Crystal record: Mg5ZnS4TeSe (Pm)

Mg5ZnS4TeSe was derived from Cd5ZnS4Se2 (Pmm2; itself made from CdS by substitution) by replacing 50% of the Se by Te in an ordered pattern, then replacing Cd by Mg.

How was it computed?
The geometry is from r2SCAN (VASP, 450 eV cutoff) under symmetry constraints. Single-point runs followed with the hybrid HSE06 (VASP). Values from PBEsol (VASP) follow a separate relaxation.

Computing times, on virtual CPUs of a shared Intel Xeon server
Method | k-points | One run
r2SCAN (VASP) | 6×2×5 | not given
r2SCAN (GPAW) | 6×2×5 | 5.4 min on 8 CPUs
PBEsol (VASP) | 6×2×5 | not given
mBJ (VASP) | 6×2×5 | not given
HSE06 (VASP) | 4×1×3 | not given
MN12-SX (VASP) | 4×1×3 | not given
One run is the wall time to compute the 12-atom cell from scratch, at fixed geometry with those k-points, plus any analysis of its bands, orbitals and charges, which differs between methods.

Spin-orbit coupling is left out of the properties listed below, though the crystal holds Te. The formation energy's elemental references include the S8 molecule.

What does the calculation predict?
Property | Method and value
Band gap (eV) | r2SCAN gives 2.02, HSE06 gives 2.39, PBEsol gives 1.38
Formation energy (eV/atom) | r2SCAN gives −1.391, PBEsol gives −1.164
Volume per atom (Å³) | r2SCAN gives 24.17, PBEsol gives 24.02
Harmonic-mean electron mass (m_e) | r2SCAN gives 0.271, PBEsol gives 0.228
Harmonic-mean hole mass (m_e) | r2SCAN gives 0.56, PBEsol gives 0.52

In r2SCAN the gap is direct; the valence edge is mainly Te p.

What is known of its stability?
At 0 K, the machine-learned potential PET-MAD-S 1.6 finds no imaginary vibration in a supercell of 48 atoms.

Where are the atoms?
The crystal is monoclinic (Pm). Its primitive cell in fractional coordinates:
a, b, c = 4.084, 12.342, 5.754 Å; α, β, γ = 90.13°, 90°, 90°
S 0.5 0.8445 0.2555
S 0 0.0057 0.7556
S 0.5 0.1633 0.2583
S 0.5 0.4908 0.2296
Zn 0 0.4885 0.0094
Te 0 0.6641 0.7557
Se 0 0.3295 0.7552
Mg 0 0.1624 0.0175
Mg 0.5 0.3324 0.4883
Mg 0.5 0.6642 0.4408
Mg 0 0.8511 0.0179
Mg 0.5 0.0035 0.516